Relaxed structures: MgHgTe2

In MgHgTe2, a fraction x of the Te atoms was replaced by Se. Every composition used one cell of 8 atoms with 4 of these sites, and the atoms and the lattice relaxed.

MgHgTe2 (Pmn21), relaxed in r2SCAN (VASP):
{"group": "Pmn2_1", "cell": {"a": 4.629, "b": 9.191, "c": 6.509}, "sites": [["Hg", "2a", 0, 0.3729, 0.9994], ["Mg", "2a", 0, 0.8768, 0.003], ["Te", "2a", 0, 0.1197, 0.7437], ["Te", "2a", 0, 0.6284, 0.7539]]}

MgHgTe2 (Pmn21), relaxed in WC (SIESTA):
{"group": "Pmn2_1", "cell": {"a": 4.578, "b": 9.146, "c": 6.433}, "sites": [["Hg", "2a", 0, 0.3714, 0.0036], ["Mg", "2a", 0, 0.8756, 0.9974], ["Te", "2a", 0, 0.124, 0.746], ["Te", "2a", 0, 0.6234, 0.753]]}

Mg2Hg2Te3Se (Pm), relaxed in r2SCAN (VASP):
{"group": "Pm", "cell": {"a": 6.375, "b": 4.538, "c": 9.028, "beta": 90.02}, "sites": [["Hg", "1a", 0.9938, 0, 0.5077], ["Hg", "1b", 0.4844, 0.5, 0.249], ["Mg", "1a", 0.9903, 0, 0.9824], ["Mg", "1b", 0.5373, 0.5, 0.7561], ["Se", "1a", 0.741, 0, 0.7571], ["Te", "1a", 0.7529, 0, 0.2457], ["Te", "1b", 0.2429, 0.5, 0.9859], ["Te", "1b", 0.2573, 0.5, 0.5161]]}

Mg2Hg2Te3Se (Pm), relaxed in PBEsol (VASP):
{"group": "Pm", "cell": {"a": 6.335, "b": 4.525, "c": 8.961, "beta": 90.01}, "sites": [["Hg", "1a", 0.9942, 0, 0.509], ["Hg", "1b", 0.4868, 0.5, 0.2493], ["Mg", "1a", 0.9904, 0, 0.9831], ["Mg", "1b", 0.5368, 0.5, 0.7546], ["Se", "1a", 0.7416, 0, 0.7551], ["Te", "1a", 0.7513, 0, 0.2474], ["Te", "1b", 0.2441, 0.5, 0.987], ["Te", "1b", 0.2547, 0.5, 0.5145]]}

Mg2Hg2Te3Se (Pm), relaxed in WC (SIESTA):
{"group": "Pm", "cell": {"a": 6.342, "b": 4.509, "c": 8.904, "beta": 90.38}, "sites": [["Hg", "1a", 0.0063, 0, 0.5144], ["Hg", "1b", 0.5045, 0.5, 0.2483], ["Mg", "1a", 0.0092, 0, 0.9808], ["Mg", "1b", 0.4706, 0.5, 0.7511], ["Se", "1a", 0.262, 0, 0.7544], ["Te", "1a", 0.2449, 0, 0.2497], ["Te", "1b", 0.7486, 0.5, 0.5106], ["Te", "1b", 0.7539, 0.5, 0.9907]]}

MgHgTeSe (Pm), relaxed in PBEsol (VASP):
{"group": "Pm", "cell": {"a": 6.225, "b": 4.46, "c": 8.826, "beta": 90.07}, "sites": [["Hg", "1a", 0.0101, 0, 0.501], ["Hg", "1b", 0.493, 0.5, 0.2427], ["Mg", "1a", 0.0239, 0, 0.0019], ["Mg", "1b", 0.467, 0.5, 0.7533], ["Se", "1a", 0.2486, 0, 0.2487], ["Se", "1a", 0.2551, 0, 0.7566], ["Te", "1b", 0.7424, 0.5, 0.5059], ["Te", "1b", 0.7599, 0.5, 0.9898]]}

MgHgTeSe (Pm), relaxed in WC (SIESTA):
{"group": "Pm", "cell": {"a": 6.091, "b": 4.462, "c": 8.822, "beta": 90.03}, "sites": [["Hg", "1a", 0.9969, 0, 0.5299], ["Hg", "1b", 0.4674, 0.5, 0.2185], ["Mg", "1a", 0.0355, 0, 0.014], ["Mg", "1b", 0.4825, 0.5, 0.7388], ["Se", "1a", 0.2439, 0, 0.2663], ["Se", "1a", 0.2658, 0, 0.7644], ["Te", "1b", 0.741, 0.5, 0.4839], ["Te", "1b", 0.7671, 0.5, 0.9843]]}

Mg2Hg2TeSe3 (Pm), relaxed in r2SCAN (VASP):
{"group": "Pm", "cell": {"a": 6.174, "b": 4.394, "c": 8.708, "beta": 90.15}, "sites": [["Hg", "1a", 0.0132, 0, 0.5092], ["Hg", "1b", 0.5033, 0.5, 0.248], ["Mg", "1a", 0.9679, 0, 0.0025], ["Mg", "1b", 0.5182, 0.5, 0.7368], ["Se", "1a", 0.7392, 0, 0.7529], ["Se", "1a", 0.7576, 0, 0.2567], ["Se", "1b", 0.2616, 0.5, 0.5056], ["Te", "1b", 0.2389, 0.5, 0.9882]]}

Mg2Hg2TeSe3 (Pm), relaxed in PBEsol (VASP):
{"group": "Pm", "cell": {"a": 6.132, "b": 4.377, "c": 8.674, "beta": 90.13}, "sites": [["Hg", "1a", 0.0136, 0, 0.5105], ["Hg", "1b", 0.5053, 0.5, 0.2479], ["Mg", "1a", 0.9674, 0, 0.0041], ["Mg", "1b", 0.5176, 0.5, 0.7347], ["Se", "1a", 0.7409, 0, 0.752], ["Se", "1a", 0.7556, 0, 0.2596], ["Se", "1b", 0.259, 0.5, 0.5026], ["Te", "1b", 0.2407, 0.5, 0.9886]]}

Mg2Hg2TeSe3 (Pm), relaxed in WC (SIESTA):
{"group": "Pm", "cell": {"a": 5.991, "b": 4.39, "c": 8.651, "beta": 90.07}, "sites": [["Hg", "1a", 0.031, 0, 0.5366], ["Hg", "1b", 0.5283, 0.5, 0.2278], ["Mg", "1a", 0.9559, 0, 0.0147], ["Mg", "1b", 0.5044, 0.5, 0.721], ["Se", "1a", 0.7306, 0, 0.7576], ["Se", "1a", 0.7592, 0, 0.2765], ["Se", "1b", 0.2562, 0.5, 0.4828], ["Te", "1b", 0.2343, 0.5, 0.983]]}
